Relaxed structures: MoHg6

In MoHg6, every Hg atom was replaced by Ag, Cd or Tl. Each began in the structure of MoHg6, and the atoms and the lattice relaxed within its symmetry.

MoAg6 (Fm-3m), spin-polarized, relaxed in PBEsol (VASP):
{"group": "Fm-3m", "cell": {"a": 8.043}, "sites": [["Ag", "24d", 0, 0.25, 0.25], ["Mo", "4a", 0, 0, 0]]}

MoAg6 (Fm-3m), held on the lattice of MoHg6, spin-polarized, relaxed in PBEsol (VASP):
{"group": "Fm-3m", "cell": {"a": 8.473}, "sites": [["Ag", "24d", 0, 0.25, 0.25], ["Mo", "4a", 0, 0, 0]]}
